Relaxed structures: ZrSnS3Se

In ZrSnS3Se, one Zr atom in 6 (site 2 of 2) was replaced by La or Ta. All runs used one cell of 36 atoms, in which the atoms and the lattice relaxed.

ZrSnS3Se (P3m1), relaxed in r2SCAN+D3(BJ) (VASP):
{"group": "P3m1", "cell": {"a": 3.693, "c": 24.039}, "sites": [["S", "1a", 0, 0, 0.0009], ["S", "1a", 0, 0, 0.2486], ["S", "1a", 0, 0, 0.7485], ["S", "1b", "1/3", "2/3", 0.128], ["S", "1b", "1/3", "2/3", 0.6279], ["S", "1c", "2/3", "1/3", 0.3726], ["Se", "1a", 0, 0, 0.4989], ["Se", "1c", "2/3", "1/3", 0.8747], ["Sn", "1c", "2/3", "1/3", 0.1883], ["Sn", "1c", "2/3", "1/3", 0.6882], ["Zr", "1b", "1/3", "2/3", 0.4309], ["Zr", "1b", "1/3", "2/3", 0.9425]]}

ZrSnS3Se (P3m1), relaxed in rev-vdW-DF2 (VASP):
{"group": "P3m1", "cell": {"a": 3.699, "c": 23.903}, "sites": [["S", "1a", 0, 0, 0.2499], ["S", "1a", 0, 0, 0.7498], ["S", "1a", 0, 0, 0.9984], ["S", "1b", "1/3", "2/3", 0.3737], ["S", "1b", "1/3", "2/3", 0.8736], ["S", "1c", "2/3", "1/3", 0.628], ["Se", "1a", 0, 0, 0.4999], ["Se", "1c", "2/3", "1/3", 0.1264], ["Sn", "1c", "2/3", "1/3", 0.3119], ["Sn", "1c", "2/3", "1/3", 0.8118], ["Zr", "1b", "1/3", "2/3", 0.0574], ["Zr", "1b", "1/3", "2/3", 0.5691]]}

La substituting for Zr (site 2 of 2) in ZrSnS3Se (P3m1), 1 in 6, spin-polarized, relaxed in r2SCAN+D3(BJ) (VASP):
{"group": "P31m", "cell": {"a": 6.426, "c": 23.916}, "sites": [["La", "1a", 0, 0, 0.5283], ["S", "1a", 0, 0, 0.3764], ["S", "1a", 0, 0, 0.8728], ["S", "2b", "1/3", "2/3", 0.3731], ["S", "2b", "1/3", "2/3", 0.873], ["S", "3c", 0, 0.3048, 0.6251], ["S", "3c", 0, 0.666, 0.7522], ["S", "3c", 0, 0.6669, 0.0003], ["S", "3c", 0, 0.6699, 0.2534], ["Se", "3c", 0, 0.3336, 0.1265], ["Se", "3c", 0, 0.5505, 0.4977], ["Sn", "3c", 0, 0.3336, 0.8124], ["Sn", "3c", 0, 0.3344, 0.3136], ["Zr", "1a", 0, 0, 0.0585], ["Zr", "2b", "1/3", "2/3", 0.0584], ["Zr", "2b", "1/3", "2/3", 0.5807]]}

La substituting for Zr (site 2 of 2) in ZrSnS3Se (P3m1), 1 in 6, spin-polarized, relaxed in rev-vdW-DF2 (VASP):
{"group": "P31m", "cell": {"a": 6.433, "c": 23.799}, "sites": [["La", "1a", 0, 0, 0.4742], ["S", "1a", 0, 0, 0.1255], ["S", "1a", 0, 0, 0.621], ["S", "2b", "1/3", "2/3", 0.1252], ["S", "2b", "1/3", "2/3", 0.6253], ["S", "3c", 0, 0.3298, 0.7481], ["S", "3c", 0, 0.333, 0.0001], ["S", "3c", 0, 0.3341, 0.2492], ["S", "3c", 0, 0.6988, 0.3752], ["Se", "3c", 0, 0.4567, 0.5035], ["Se", "3c", 0, 0.6663, 0.8722], ["Sn", "3c", 0, 0.6655, 0.6864], ["Sn", "3c", 0, 0.6663, 0.1873], ["Zr", "1a", 0, 0, 0.9412], ["Zr", "2b", "1/3", "2/3", 0.4188], ["Zr", "2b", "1/3", "2/3", 0.9415]]}

Ta substituting for Zr (site 2 of 2) in ZrSnS3Se (P3m1), 1 in 6, spin-polarized, relaxed in r2SCAN+D3(BJ) (VASP):
{"group": "P31m", "cell": {"a": 6.352, "c": 24.04}, "sites": [["S", "1a", 0, 0, 0.1283], ["S", "1a", 0, 0, 0.6268], ["S", "2b", "1/3", "2/3", 0.1282], ["S", "2b", "1/3", "2/3", 0.6267], ["S", "3c", 0, 0.3333, 0.0017], ["S", "3c", 0, "1/3", 0.7481], ["S", "3c", 0, 0.3335, 0.2495], ["S", "3c", 0, 0.6814, 0.3728], ["Se", "3c", 0, 0.3242, 0.4986], ["Se", "3c", 0, 0.6667, 0.8744], ["Sn", "3c", 0, 0.6666, 0.1887], ["Sn", "3c", 0, 0.6666, 0.6875], ["Ta", "1a", 0, 0, 0.4317], ["Zr", "1a", 0, 0, 0.9427], ["Zr", "2b", "1/3", "2/3", 0.4307], ["Zr", "2b", "1/3", "2/3", 0.9427]]}

Ta substituting for Zr (site 2 of 2) in ZrSnS3Se (P3m1), 1 in 6, spin-polarized, relaxed in rev-vdW-DF2 (VASP):
{"group": "P31m", "cell": {"a": 6.361, "c": 23.919}, "sites": [["S", "1a", 0, 0, 0.1271], ["S", "1a", 0, 0, 0.625], ["S", "2b", "1/3", "2/3", 0.1271], ["S", "2b", "1/3", "2/3", 0.6249], ["S", "3c", 0, 0.3333, 0.7495], ["S", "3c", 0, 0.3333, 0.0022], ["S", "3c", 0, 0.3335, 0.2516], ["S", "3c", 0, 0.6824, 0.3721], ["Se", "3c", 0, 0.3248, 0.4996], ["Se", "3c", 0, 0.6667, 0.8732], ["Sn", "3c", 0, 0.6666, 0.6873], ["Sn", "3c", 0, 0.6666, 0.1892], ["Ta", "1a", 0, 0, 0.4319], ["Zr", "1a", 0, 0, 0.9426], ["Zr", "2b", "1/3", "2/3", 0.4303], ["Zr", "2b", "1/3", "2/3", 0.9426]]}
